Hf3ZrBi2As2 (P3m1)

The starting structure is a calculated one from the Open Quantum Materials Database.

Method
We optimised the atoms and lattice with plane-wave r2SCAN in our DFT code, keeping the symmetry. For comparison we relaxed it with PBEsol (our DFT code), the machine-learned potential PET-OMAD-S and MS0 (VASP).

Computing times, on virtual CPUs of a shared AMD EPYC server
Method | k-points | One run
r2SCAN (our DFT code) | 12×12×3 | 2.5 min on 1 CPU
PBEsol (our DFT code) | 12×12×3 | 92 s on 1 CPU
MS0 (VASP) | 12×12×3 | not given
r2SCAN+SOC (our DFT code) | 12×12×3 | 3.5 min on 2 CPUs
HSE06 (our DFT code) | 10×10×3 | 67 s on 12 CPUs
HSEsol (our DFT code) | 10×10×3 | 84 s on 8 CPUs
PET-OMAD-S | n/a | under 1 s on 1 CPU
One run is the wall time to compute the 8-atom cell from scratch, at fixed geometry with those k-points, plus any analysis of its bands, orbitals and charges, which differs between methods.

MS0 is the first meta-GGA “made simple”. The density of states is a broadened average over interpolated bands, and can be 20% or more from the value at the Fermi level itself.

Properties
Property | r2SCAN | PBEsol | PET-OMAD-S | MS0
Formation energy (eV/atom) | −0.794 | −0.733 | −0.728 | −0.735
Volume per atom (Å³) | 22.59 | 22.00 | 22.04 | 22.06
Bulk modulus (GPa) | 111 | 113 | 108 | n/a
Density of states at E_F (states/eV per atom) | 0.25 | 0.24 | n/a | 0.23
Shear modulus (GPa) | 59 | 58 | 55 | n/a
Debye temperature from elasticity (K) | 272 | 269 | 261 | n/a
Highest phonon at Γ (cm⁻¹) | n/a | 261 | 258 | n/a

It has no band gap in r2SCAN, and the states at the Fermi level are mainly Hf d and Zr d. It has none in HSE06 or HSEsol either.

Stability
At 0 K, PBEsol finds no imaginary vibration at the zone centre.

Structure
{"space_group": "P3m1 (No. 156)", "abc_angstrom": [3.948, 3.948, 13.386], "angles": [90, 90, 120], "sites": [["As", "1c", 0.6667, 0.3333, 0.3954], ["As", "1c", 0.6667, 0.3333, 0.8992], ["Zr", "1b", 0.3333, 0.6667, 0.7932], ["Hf", "1a", 0, 0, 0.0004], ["Hf", "1a", 0, 0, 0.2928], ["Hf", "1b", 0.3333, 0.6667, 0.4981], ["Bi", "1a", 0, 0, 0.644], ["Bi", "1b", 0.3333, 0.6667, 0.1469]]}